Relaxed structures: RbCdYF6

In RbCdYF6, every Rb atom was replaced by K or Cs. Each began in the structure of RbCdYF6, and the atoms and the lattice relaxed within its symmetry.

RbCdYF6 (P312), relaxed in BEEF-vdW (VASP):
{"group": "P312", "cell": {"a": 6.159, "c": 5.78}, "sites": [["Cd", "1f", "2/3", "1/3", 0.5], ["F", "6l", 0.011, 0.3866, 0.7038], ["Rb", "1a", 0, 0, 0], ["Y", "1d", "1/3", "2/3", 0.5]]}

RbCdYF6 (P312), relaxed in r2SCAN+D3(BJ)-ATM+SOC (our DFT code):
{"group": "P312", "cell": {"a": 6.009, "c": 5.645}, "sites": [["Cd", "1f", "2/3", "1/3", 0.5], ["F", "6l", 0.0072, 0.3823, 0.705], ["Rb", "1a", 0, 0, 0], ["Y", "1d", "1/3", "2/3", 0.5]]}

RbCdYF6 (P312), relaxed in HSE06 (our DFT code):
{"group": "P312", "cell": {"a": 6.036, "c": 5.849}, "sites": [["Cd", "1f", "2/3", "1/3", 0.5], ["F", "6l", 0.0086, 0.3835, 0.6975], ["Rb", "1a", 0, 0, 0], ["Y", "1d", "1/3", "2/3", 0.5]]}

RbCdYF6 (P312), relaxed in optB88-vdW (SIESTA):
{"group": "P312", "cell": {"a": 6.104, "c": 5.455}, "sites": [["Cd", "1f", "2/3", "1/3", 0.5], ["F", "6l", 0.0095, 0.3857, 0.7141], ["Rb", "1a", 0, 0, 0], ["Y", "1d", "1/3", "2/3", 0.5]]}

KCdYF6 (P312), relaxed in PBEsol (our DFT code):
{"group": "P312", "cell": {"a": 5.955, "c": 5.413}, "sites": [["Cd", "1f", "2/3", "1/3", 0.5], ["F", "6l", 0.0083, 0.3736, 0.7113], ["K", "1a", 0, 0, 0], ["Y", "1d", "1/3", "2/3", 0.5]]}

KCdYF6 (P312), relaxed in r2SCAN+D3(BJ)-ATM+SOC (our DFT code):
{"group": "P312", "cell": {"a": 5.995, "c": 5.188}, "sites": [["Cd", "1f", "2/3", "1/3", 0.5], ["F", "6l", 0.0074, 0.3734, 0.7179], ["K", "1a", 0, 0, 0], ["Y", "1d", "1/3", "2/3", 0.5]]}

KCdYF6 (P312), relaxed in HSE06 (our DFT code):
{"group": "P312", "cell": {"a": 6.009, "c": 5.461}, "sites": [["Cd", "1f", "2/3", "1/3", 0.5], ["F", "6l", 0.0087, 0.3752, 0.7081], ["K", "1a", 0, 0, 0], ["Y", "1d", "1/3", "2/3", 0.5]]}

KCdYF6 (P312), relaxed in optB88-vdW (SIESTA):
{"group": "P312", "cell": {"a": 6.078, "c": 5.097}, "sites": [["Cd", "1f", "2/3", "1/3", 0.5], ["F", "6l", 0.0098, 0.3753, 0.7239], ["K", "1a", 0, 0, 0], ["Y", "1d", "1/3", "2/3", 0.5]]}

CsCdYF6 (P312), relaxed in PBEsol (our DFT code):
{"group": "P312", "cell": {"a": 6.01, "c": 6.203}, "sites": [["Cd", "1f", "2/3", "1/3", 0.5], ["Cs", "1a", 0, 0, 0], ["F", "6l", 0.0081, 0.3917, 0.6908], ["Y", "1d", "1/3", "2/3", 0.5]]}

CsCdYF6 (P312), relaxed in BEEF-vdW (VASP):
{"group": "P312", "cell": {"a": 6.176, "c": 6.296}, "sites": [["Cd", "1f", "2/3", "1/3", 0.5], ["Cs", "1a", 0, 0, 0], ["F", "6l", 0.0109, 0.3961, 0.6912], ["Y", "1d", "1/3", "2/3", 0.5]]}

CsCdYF6 (P312), relaxed in r2SCAN+D3(BJ)-ATM+SOC (our DFT code):
{"group": "P312", "cell": {"a": 6.028, "c": 6.16}, "sites": [["Cd", "1f", "2/3", "1/3", 0.5], ["Cs", "1a", 0, 0, 0], ["F", "6l", 0.0071, 0.3926, 0.6923], ["Y", "1d", "1/3", "2/3", 0.5]]}

CsCdYF6 (P312), relaxed in HSE06 (our DFT code):
{"group": "P312", "cell": {"a": 6.065, "c": 6.307}, "sites": [["Cd", "1f", "2/3", "1/3", 0.5], ["Cs", "1a", 0, 0, 0], ["F", "6l", 0.0085, 0.393, 0.6865], ["Y", "1d", "1/3", "2/3", 0.5]]}

CsCdYF6 (P312), relaxed in optB88-vdW (SIESTA):
{"group": "P312", "cell": {"a": 6.112, "c": 5.926}, "sites": [["Cd", "1f", "2/3", "1/3", 0.5], ["Cs", "1a", 0, 0, 0], ["F", "6l", 0.0093, 0.3966, 0.7025], ["Y", "1d", "1/3", "2/3", 0.5]]}

CsCdYF6 (P312), held on the lattice of RbCdYF6, relaxed in r2SCAN (our DFT code):
{"group": "P312", "cell": {"a": 6.011, "c": 5.741}, "sites": [["Cd", "1f", "2/3", "1/3", 0.5], ["Cs", "1a", 0, 0, 0], ["F", "6l", 0.0066, 0.3984, 0.7072], ["Y", "1d", "1/3", "2/3", 0.5]]}

CsCdYF6 (P312), held on the lattice of RbCdYF6, relaxed in PBEsol (our DFT code):
{"group": "P312", "cell": {"a": 5.981, "c": 5.786}, "sites": [["Cd", "1f", "2/3", "1/3", 0.5], ["Cs", "1a", 0, 0, 0], ["F", "6l", 0.0075, 0.395, 0.7048], ["Y", "1d", "1/3", "2/3", 0.5]]}

CsCdYF6 (P312), held on the lattice of RbCdYF6, relaxed in r2SCAN+D3(BJ)-ATM+SOC (our DFT code):
{"group": "P312", "cell": {"a": 6.008, "c": 5.646}, "sites": [["Cd", "1f", "2/3", "1/3", 0.5], ["Cs", "1a", 0, 0, 0], ["F", "6l", 0.0065, 0.4005, 0.7112], ["Y", "1d", "1/3", "2/3", 0.5]]}

CsCdYF6 (P312), held on the lattice of RbCdYF6, relaxed in HSE06 (our DFT code):
{"group": "P312", "cell": {"a": 6.036, "c": 5.85}, "sites": [["Cd", "1f", "2/3", "1/3", 0.5], ["Cs", "1a", 0, 0, 0], ["F", "6l", 0.0079, 0.3948, 0.7003], ["Y", "1d", "1/3", "2/3", 0.5]]}

CsCdYF6 (P312), held on the lattice of RbCdYF6, relaxed in optB88-vdW (SIESTA):
{"group": "P312", "cell": {"a": 6.104, "c": 5.454}, "sites": [["Cd", "1f", "2/3", "1/3", 0.5], ["Cs", "1a", 0, 0, 0], ["F", "6l", 0.0087, 0.404, 0.7207], ["Y", "1d", "1/3", "2/3", 0.5]]}
